Relaxed structures: MgCdZn3O5

The amount of P in MgCdZn3O5 was varied, by putting it in place of one O atom (next to 1 Cd and 3 Zn) in cells of 40 and 10 atoms. In each cell the atoms and the lattice relaxed.

MgCdZn3O5 (R3m), relaxed in PBE (VASP):
{"group": "R3m", "cell": {"a": 3.324, "c": 41.334}, "sites": [["Cd", "3a", 0, 0, 0.3984], ["Mg", "3a", 0, 0, 0.599], ["O", "3a", 0, 0, 0.1532], ["O", "3a", 0, 0, 0.3443], ["O", "3a", 0, 0, 0.5509], ["O", "3a", 0, 0, 0.7565], ["O", "3a", 0, 0, 0.9469], ["Zn", "3a", 0, 0, 0.2014], ["Zn", "3a", 0, 0, 0.8042], ["Zn", "3a", 0, 0, 0.9952]]}

P substituting for O (next to 1 Cd and 3 Zn) in MgCdZn3O5 (R3m), 5% P, relaxed in PBE (VASP):
{"group": "R3m", "cell": {"a": 6.686, "c": 41.879}, "sites": [["Cd", "3a", 0, 0, 0.9087], ["Cd", "9b", 0.1685, 0.337, 0.2312], ["Mg", "3a", 0, 0, 0.0956], ["Mg", "9b", 0.0021, 0.5011, 0.0984], ["O", "3a", 0, 0, 0.0486], ["O", "3a", 0, 0, 0.2548], ["O", "3a", 0, 0, 0.4468], ["O", "3a", 0, 0, 0.6558], ["O", "9b", 0.0004, 0.5002, 0.8435], ["O", "9b", 0.0026, 0.5013, 0.051], ["O", "9b", 0.0193, 0.5097, 0.259], ["O", "9b", 0.1682, 0.3363, 0.9863], ["O", "9b", 0.1697, 0.3393, 0.7783], ["P", "3a", 0, 0, 0.8503], ["Zn", "3a", 0, 0, 0.3024], ["Zn", "3a", 0, 0, 0.4947], ["Zn", "3a", 0, 0, 0.703], ["Zn", "9b", 0.0065, 0.5033, 0.3059], ["Zn", "9b", 0.1682, 0.3365, 0.0339], ["Zn", "9b", 0.1767, 0.3535, 0.8257]]}

P substituting for O (next to 1 Cd and 3 Zn) in MgCdZn3O5 (R3m), 20% P, relaxed in PBE (VASP):
10
Lattice="-3.3764 0 0 1.6882 -2.9241 0 1.6882 0.9747 14.633" pbc="T T T"
Zn 0 0 0.633
O 0 0 2.596
Mg -1.688 -0.975 3.197
O -1.688 -0.975 5.166
Zn 0 -1.949 5.836
O 0 -1.949 7.814
Zn 0 0 8.453
O 0 0 10.417
Cd 1.688 -0.975 11.425
P 1.688 -0.975 13.969
